Monoclinic FeAl2Cd4 from first principles

FeAl2Cd4 was derived from FeAl6 (Cmcm) by replacing 66.7% of the Al by Cd in an ordered pattern.

Method
We optimised the atoms and lattice with plane-wave r2SCAN in VASP, keeping the symmetry. For comparison we relaxed it with PBEsol (VASP) and the machine-learned potential MACE-MPA-0.

Computing times, on virtual CPUs of a shared Intel Xeon server
Method | k-points | One run
r2SCAN (VASP) | 7×7×4 | not given
PBEsol (VASP) | 7×7×4 | not given
mBEEF (VASP) | 7×7×4 | not given
LAK (VASP) | 7×7×4 | not given
MACE-MPA-0 | n/a | under 1 s on 1 CPU
PBEsol+DMFT (w2dynamics) | 6×6×4 | 15 min on 8 CPUs
One run is the wall time to compute the 14-atom cell from scratch, at fixed geometry with those k-points, plus any analysis of its bands, orbitals and charges, which differs between methods. DMFT's k-points and times are for primitive cells, which can have fewer atoms, and one run covers its bands and all the iterations of its loop.

r2SCAN tends to overstate a metal's moments. Optical values are for the mean permittivity over polarisations, from direct transitions, broadened by 0.1 eV or more, and lack excitons, local fields and phonons. They have a k-mesh of their own (10×10×6), which can leave them a few per cent off. Free electrons have Gaussian fillings of 0.2 eV here, and an assumed damping of 0.1 eV. In tests on known metals, the reflectance of orange or red light was typically 5 points off, but up to 30 in coloured ones such as copper and gold. In tests on known crystals, the index and extinction at 193 nm were typically 0.1 off, and at times 0.6. The spins were started parallel, and another order may lie lower.

Structure
The crystal is monoclinic (C2/m). Its primitive cell in POSCAR format:
FeAl2Cd4
1.0
4.1211 -3.532 -0.1364
4.1211 3.532 0.1364
0 0.3604 9.0656
Cd Al Fe
8 4 2
Direct
0.1839 0.1839 0
0.8161 0.8161 0
0.3618 0.6382 0.5968
0.6382 0.3618 0.4032
0.465 0.9068 0.2602
0.535 0.0932 0.7398
0.9068 0.465 0.7398
0.0932 0.535 0.2602
0.8395 0.8395 0.5
0.1605 0.1605 0.5
0.6611 0.3389 0.0869
0.3389 0.6611 0.9131
0.9571 0.0429 0.2582
0.0429 0.9571 0.7418

Stability
At 0 K, MACE-MPA-0 finds no imaginary vibration in a supercell of 56 atoms. In r2SCAN it is unstable against its elements.

Properties
Property | r2SCAN | PBEsol | MACE-MPA-0
Formation energy (eV/atom) | 0.162 | 0.093 | 0.118
Spin moment per atom (μB) | 0.26 | 0.16 | n/a
Volume per atom (Å³) | 18.82 | 18.06 | 19.11
Reflectance at 589 nm (%) | 66.3 | 64.7 | n/a
Refractive index at 589 nm | 3.42 | 4.65 | n/a
Extinction coefficient at 193 nm | 1.93 | 1.90 | n/a

It has no band gap in r2SCAN, and the states at the Fermi level are mainly Fe d. Dynamical mean-field theory (PBEsol+DMFT in w2dynamics; U = 6.6 eV and J = 0.82 eV on Fe d) describes the paramagnet at 600 K. Such results depend on U and J. The paramagnet is a metal whose quasiparticles are damped, so its mass enhancement is rough. It has a mass enhancement of 1.9 and unscreened d moments of up to 1.0 μB.